Relaxed structures: Sr2GaTaO6

In Sr2GaTaO6, every Ga atom was replaced by Al or In. Each began in the structure of Sr2GaTaO6, and the atoms and the lattice relaxed within its symmetry.

Sr2InTaO6 (I4/m), unstable to distortion according to a learned potential, relaxed in PBEsol (VASP):
{"group": "I4/m", "cell": {"a": 5.693, "c": 8.245}, "sites": [["In", "2a", 0, 0, 0], ["O", "4e", 0, 0, 0.2595], ["O", "8h", 0.1823, 0.297, 0.5], ["Sr", "4d", 0, 0.5, 0.25], ["Ta", "2b", 0, 0, 0.5]]}
